Computed properties of LuKTe2 (I4/mcm)

LuKTe2 was derived from ScTlTe2 (I4/mcm; itself made from TlInTe2 by substitution) by replacing Sc by Lu, then replacing Tl by K.

Method
The DFT code relaxed the cell in PBEsol, with the DFT code's soft PAW datasets, plane waves to 420 eV, Gaussian smearing of 0.1 eV. A copy was also relaxed with the machine-learned potential SevenNet-0.

Computing times, on virtual CPUs of a shared Intel Xeon (Granite Rapids) server
Method | k-points | One run
PBEsol | 7×7×7 | 3.9 min on 1 CPU
SevenNet-0 | n/a | under 1 s on 1 CPU
One run is the wall time to compute the 8-atom cell from scratch, at fixed geometry with those k-points, plus any analysis of its bands, orbitals and charges, which differs between methods.

A machine-learned potential finds that this structure, once disturbed, distorts and gains at least 45 meV per atom. Spin-orbit coupling is left out of the properties listed below, though the crystal holds Te.

Properties
Property | PBEsol | SevenNet-0
Band gap (eV) | 1.51 | n/a
Formation energy (eV/atom) | −1.105 | −1.190
Volume per atom (Å³) | 34.62 | 37.49
Bulk modulus (GPa) | n/a | 14
Harmonic-mean electron mass (m_e) | 0.976 | n/a
Harmonic-mean hole mass (m_e) | 0.80 | n/a

In PBEsol the gap is direct; the valence edge is mainly Te p; the conduction edge is mainly Lu d.

Stability
At 0 K, SevenNet-0 finds no imaginary vibration in a supercell of 64 atoms.

Structure
The crystal is tetragonal (I4/mcm). Its primitive cell in fractional coordinates:
a, b, c = 7.132, 7.132, 7.132 Å; α, β, γ = 106.55°, 106.55°, 115.48°
Lu 0.75 0.25 0.5
Lu 0.25 0.75 0.5
Te 0.1817 0.6817 0.8633
Te 0.8183 0.3183 0.1367
Te 0.6817 0.8183 0.5
Te 0.3183 0.1817 0.5
K 0.75 0.75 0
K 0.25 0.25 0